Relaxed structures: ZrAu2In

In ZrAu2In, every Zr atom was replaced by Y or Hf. Each began in the structure of ZrAu2In, and the atoms and the lattice relaxed within its symmetry.

ZrAu2In (Fm-3m), relaxed in AM05 (VASP):
{"group": "Fm-3m", "cell": {"a": 6.713}, "sites": [["Au", "8c", 0.25, 0.25, 0.25], ["In", "4b", 0, 0, 0.5], ["Zr", "4a", 0, 0, 0]]}

ZrAu2In (Fm-3m), relaxed in vdW-DF2 (VASP):
{"group": "Fm-3m", "cell": {"a": 7.041}, "sites": [["Au", "8c", 0.25, 0.25, 0.25], ["In", "4b", 0, 0, 0.5], ["Zr", "4a", 0, 0, 0]]}

ZrAu2In (Fm-3m), relaxed in SCAN (GPAW):
{"group": "Fm-3m", "cell": {"a": 6.73}, "sites": [["Au", "8c", 0.25, 0.25, 0.25], ["In", "4b", 0, 0, 0.5], ["Zr", "4a", 0, 0, 0]]}

ZrAu2In (Fm-3m), relaxed in HISS (our DFT code):
{"group": "Fm-3m", "cell": {"a": 6.749}, "sites": [["Au", "8c", 0.25, 0.25, 0.25], ["In", "4b", 0, 0, 0.5], ["Zr", "4a", 0, 0, 0]]}

ZrAu2In (Fm-3m), relaxed in WC (SIESTA):
{"group": "Fm-3m", "cell": {"a": 6.729}, "sites": [["Au", "8c", 0.25, 0.25, 0.25], ["In", "4b", 0, 0, 0.5], ["Zr", "4a", 0, 0, 0]]}

YAu2In (Fm-3m), relaxed in vdW-DF2 (VASP):
{"group": "Fm-3m", "cell": {"a": 7.26}, "sites": [["Au", "8c", 0.25, 0.25, 0.25], ["In", "4b", 0, 0, 0.5], ["Y", "4a", 0, 0, 0]]}

YAu2In (Fm-3m), relaxed in SCAN (GPAW):
{"group": "Fm-3m", "cell": {"a": 6.911}, "sites": [["Au", "8c", 0.25, 0.25, 0.25], ["In", "4b", 0, 0, 0.5], ["Y", "4a", 0, 0, 0]]}

YAu2In (Fm-3m), relaxed in HSE06 (our DFT code):
{"group": "Fm-3m", "cell": {"a": 6.954}, "sites": [["Au", "8c", 0.25, 0.25, 0.25], ["In", "4b", 0, 0, 0.5], ["Y", "4a", 0, 0, 0]]}

YAu2In (Fm-3m), relaxed in HISS (our DFT code):
{"group": "Fm-3m", "cell": {"a": 6.943}, "sites": [["Au", "8c", 0.25, 0.25, 0.25], ["In", "4b", 0, 0, 0.5], ["Y", "4a", 0, 0, 0]]}

YAu2In (Fm-3m), relaxed in WC (SIESTA):
{"group": "Fm-3m", "cell": {"a": 6.887}, "sites": [["Au", "8c", 0.25, 0.25, 0.25], ["In", "4b", 0, 0, 0.5], ["Y", "4a", 0, 0, 0]]}

HfAu2In (Fm-3m), relaxed in AM05 (VASP):
{"group": "Fm-3m", "cell": {"a": 6.679}, "sites": [["Au", "8c", 0.25, 0.25, 0.25], ["Hf", "4a", 0, 0, 0], ["In", "4b", 0, 0, 0.5]]}

HfAu2In (Fm-3m), relaxed in vdW-DF2 (VASP):
{"group": "Fm-3m", "cell": {"a": 7.004}, "sites": [["Au", "8c", 0.25, 0.25, 0.25], ["Hf", "4a", 0, 0, 0], ["In", "4b", 0, 0, 0.5]]}

HfAu2In (Fm-3m), relaxed in SCAN (GPAW):
{"group": "Fm-3m", "cell": {"a": 6.688}, "sites": [["Au", "8c", 0.25, 0.25, 0.25], ["Hf", "4a", 0, 0, 0], ["In", "4b", 0, 0, 0.5]]}

HfAu2In (Fm-3m), relaxed in HISS (our DFT code):
{"group": "Fm-3m", "cell": {"a": 6.725}, "sites": [["Au", "8c", 0.25, 0.25, 0.25], ["Hf", "4a", 0, 0, 0], ["In", "4b", 0, 0, 0.5]]}

HfAu2In (Fm-3m), relaxed in WC (SIESTA):
{"group": "Fm-3m", "cell": {"a": 6.707}, "sites": [["Au", "8c", 0.25, 0.25, 0.25], ["Hf", "4a", 0, 0, 0], ["In", "4b", 0, 0, 0.5]]}

YAu2In (Fm-3m), held on the lattice of ZrAu2In, relaxed in r2SCAN (our DFT code):
{"group": "Fm-3m", "cell": {"a": 6.77}, "sites": [["Au", "8c", 0.25, 0.25, 0.25], ["In", "4b", 0, 0, 0.5], ["Y", "4a", 0, 0, 0]]}

YAu2In (Fm-3m), held on the lattice of ZrAu2In, relaxed in PBEsol (our DFT code):
{"group": "Fm-3m", "cell": {"a": 6.719}, "sites": [["Au", "8c", 0.25, 0.25, 0.25], ["In", "4b", 0, 0, 0.5], ["Y", "4a", 0, 0, 0]]}

YAu2In (Fm-3m), held on the lattice of ZrAu2In, relaxed in vdW-DF2 (VASP):
{"group": "Fm-3m", "cell": {"a": 7.041}, "sites": [["Au", "8c", 0.25, 0.25, 0.25], ["In", "4b", 0, 0, 0.5], ["Y", "4a", 0, 0, 0]]}

YAu2In (Fm-3m), held on the lattice of ZrAu2In, relaxed in SCAN (GPAW):
{"group": "Fm-3m", "cell": {"a": 6.73}, "sites": [["Au", "8c", 0.25, 0.25, 0.25], ["In", "4b", 0, 0, 0.5], ["Y", "4a", 0, 0, 0]]}

YAu2In (Fm-3m), held on the lattice of ZrAu2In, relaxed in HSE06 (our DFT code):
{"group": "Fm-3m", "cell": {"a": 6.764}, "sites": [["Au", "8c", 0.25, 0.25, 0.25], ["In", "4b", 0, 0, 0.5], ["Y", "4a", 0, 0, 0]]}

YAu2In (Fm-3m), held on the lattice of ZrAu2In, relaxed in HISS (our DFT code):
{"group": "Fm-3m", "cell": {"a": 6.749}, "sites": [["Au", "8c", 0.25, 0.25, 0.25], ["In", "4b", 0, 0, 0.5], ["Y", "4a", 0, 0, 0]]}

YAu2In (Fm-3m), held on the lattice of ZrAu2In, relaxed in WC (SIESTA):
{"group": "Fm-3m", "cell": {"a": 6.729}, "sites": [["Au", "8c", 0.25, 0.25, 0.25], ["In", "4b", 0, 0, 0.5], ["Y", "4a", 0, 0, 0]]}
